Tetragonal Ga4AlAs5 from first principles

The starting structure is that of GaAs (F-43m), with 1/5 of the Ga replaced by Al in one ordered arrangement.

We optimised the atoms and lattice with plane-wave PBEsol in GPAW, keeping the symmetry. We then ran the hybrid HSE06@PBE (GPAW) on the result. For comparison we relaxed it with the machine-learned potential PET-OMat-S.

Computing times, on virtual CPUs of a shared server
Method | k-points | One run
PBEsol (GPAW) | 6×6×6 | 1.8 min on 2 CPUs
HSE06@PBE (GPAW) | 3×3×3 | 2.2 min on 2 CPUs
PET-OMat-S | n/a | under 1 s on 1 CPU
One run is the wall time to compute the 10-atom cell from scratch, at fixed geometry with those k-points, plus any analysis of its bands, orbitals and charges, which differs between methods.

Tetragonal, I-4 (No. 82), with a = 8.996 Å, c = 5.689 Å
Al 2b (0, 0, 1/2)
Ga 8g (0.100, 0.700, 0.000)
As 8g (0.100, 0.200, 0.250), 2d (1/2, 0, 1/4)

Al has 4 As at 2.46 Å; Ga has 4 As at 2.46 to 2.47 Å.

Property | PBEsol | HSE06@PBE | PET-OMat-S
Band gap (eV) | 0.69 | 1.44 | n/a
Formation energy (eV/atom) | −0.333 | n/a | −0.360
Volume per atom (Å³) | 23.02 | n/a | 23.77
Bulk modulus (GPa) | 71 | n/a | 61
Harmonic-mean electron mass (m_e) | 0.042 | n/a | n/a
Harmonic-mean hole mass (m_e) | 0.10 | n/a | n/a
Shear modulus (GPa) | 41 | n/a | 39
Highest TO phonon at Γ (cm⁻¹) | 345 | n/a | 334

In PBEsol the gap is direct; the valence edge is mainly As p; the conduction edge is mainly As s and Ga s.

The measured band gap is 1.701 eV at 293 K (Papatryfonos et al., 2021; on samples of about this composition whose sites are disordered), while HSE06@PBE gives 1.44 eV. The measured C11 is 118.9 GPa (Gehrsitz et al., 1999; on samples of about this composition whose sites are disordered), while PBEsol gives 118 GPa.

At 0 K, PBEsol finds no imaginary vibration at the zone centre.